Relaxed structures: TiCoPt2Al2

In TiCoPt2Al2, a fraction x of the Co atoms was replaced by Ni. Every composition used one cell of 12 atoms with 2 of these sites, and the atoms and the lattice relaxed.

TiCoPt2Al2 (Pm), relaxed in r2SCAN:
{"group": "Pm", "cell": {"a": 3.854, "b": 3.923, "c": 5.87, "beta": 109.16}, "sites": [["Al", "1a", 0.4925, 0, 0.9849], ["Al", "1b", 0.9888, 0.5, 0.9777], ["Co", "1a", 0.8426, 0, 0.6849], ["Pt", "1b", 0.3364, 0.5, 0.6727], ["Pt", "1b", 0.6549, 0.5, 0.3099], ["Ti", "1a", 0.1849, 0, 0.3699]]}

TiCoPt2Al2 (Pm), relaxed in PBEsol:
{"group": "Pm", "cell": {"a": 3.842, "b": 3.911, "c": 5.844, "beta": 109.19}, "sites": [["Al", "1a", 0.4928, 0, 0.9855], ["Al", "1b", 0.9894, 0.5, 0.9788], ["Co", "1a", 0.8409, 0, 0.6815], ["Pt", "1b", 0.3357, 0.5, 0.6714], ["Pt", "1b", 0.6565, 0.5, 0.3132], ["Ti", "1a", 0.1848, 0, 0.3697]]}

Ti2CoNiPt4Al4 (Cm), relaxed in PBEsol:
{"group": "Cm", "cell": {"a": 7.711, "b": 7.814, "c": 5.864, "beta": 109.17}, "sites": [["Al", "2a", 0.253, 0.5, 0.0112], ["Al", "2a", 0.2541, 0, 0.0157], ["Al", "4b", 0.0053, 0.2497, 0.0208], ["Co", "2a", 0.0784, 0, 0.3151], ["Ni", "2a", 0.0787, 0.5, 0.3132], ["Pt", "4b", 0.1724, 0.2544, 0.6902], ["Pt", "4b", 0.3322, 0.2503, 0.3289], ["Ti", "2a", 0.3997, 0, 0.6323], ["Ti", "2a", 0.4166, 0.5, 0.6325]]}

TiNiPt2Al2 (Pm), relaxed in r2SCAN:
{"group": "Pm", "cell": {"a": 3.864, "b": 3.918, "c": 5.922, "beta": 109.03}, "sites": [["Al", "1a", 0.4939, 0, 0.9878], ["Al", "1b", 0.9895, 0.5, 0.979], ["Ni", "1a", 0.8479, 0, 0.6957], ["Pt", "1b", 0.3357, 0.5, 0.6713], ["Pt", "1b", 0.6514, 0.5, 0.3028], ["Ti", "1a", 0.1816, 0, 0.3634]]}

TiNiPt2Al2 (Pm), relaxed in PBEsol:
{"group": "Pm", "cell": {"a": 3.858, "b": 3.901, "c": 5.893, "beta": 109.1}, "sites": [["Al", "1a", 0.4942, 0, 0.9885], ["Al", "1b", 0.99, 0.5, 0.98], ["Ni", "1a", 0.8457, 0, 0.6912], ["Pt", "1b", 0.3351, 0.5, 0.6701], ["Pt", "1b", 0.6532, 0.5, 0.3064], ["Ti", "1a", 0.1818, 0, 0.3638]]}
